Crystal record: Fe2CoPtNi8 (Amm2)

The starting structure is that of Ni3Fe (Pm-3m), with 1/9 of the Ni replaced by Co and 1/3 of the Fe replaced by Pt in one ordered arrangement.

How was it computed?
The geometry is from PBEsol (VASP, 450 eV cutoff) under symmetry constraints. Values from the machine-learned potential PET-OMat-S follow a separate relaxation.

Computing times, on virtual CPUs of a shared server
Method | k-points | One run
PBEsol (VASP) | 9×7×7 | 3.7 min on 12 CPUs
PET-OMat-S | n/a | under 1 s on 1 CPU
One run is the wall time to compute the 12-atom cell from scratch, at fixed geometry with those k-points, plus any analysis of its bands, orbitals and charges, which differs between methods.

The density of states is a broadened average over interpolated bands, and can be 20% or more from the value at the Fermi level itself. The spins were started parallel, and another order may lie lower. The k-mesh alone can make changes of about 3% in the density of states, so its trend here is hardly resolved.

Where are the atoms?
The crystal is orthorhombic, Amm2 (No. 38), with a = 3.530 Å, b = 4.980 Å, c = 14.971 Å. Its sites are Fe 2a (0, 0, 0.9988), 2a (0, 0, 0.3339); Co 2a (0, 0, 0.8368); Ni 2a (0, 0, 0.4967), 4e (1/2, 0.250, 0.4168), 4e (1/2, 0.245, 0.0791), 4e (1/2, 0.246, 0.2544), 2a (0, 0, 0.1660); Pt 2a (0, 0, 0.6672).

What does the calculation predict?
Property | PBEsol | PET-OMat-S
Formation energy (eV/atom) | −0.059 | −0.069
Spin moment per atom (μB) | 1.02 | n/a
Volume per atom (Å³) | 10.96 | 11.40
Bulk modulus (GPa) | n/a | 190
Density of states within 0.4 eV of E_F (states/eV per atom) | 1.07 | n/a

It has no band gap in PBEsol, and the states at the Fermi level are mainly Ni d.

What is known of its stability?
At 0 K, PET-OMat-S finds no imaginary vibration in a supercell of 24 atoms.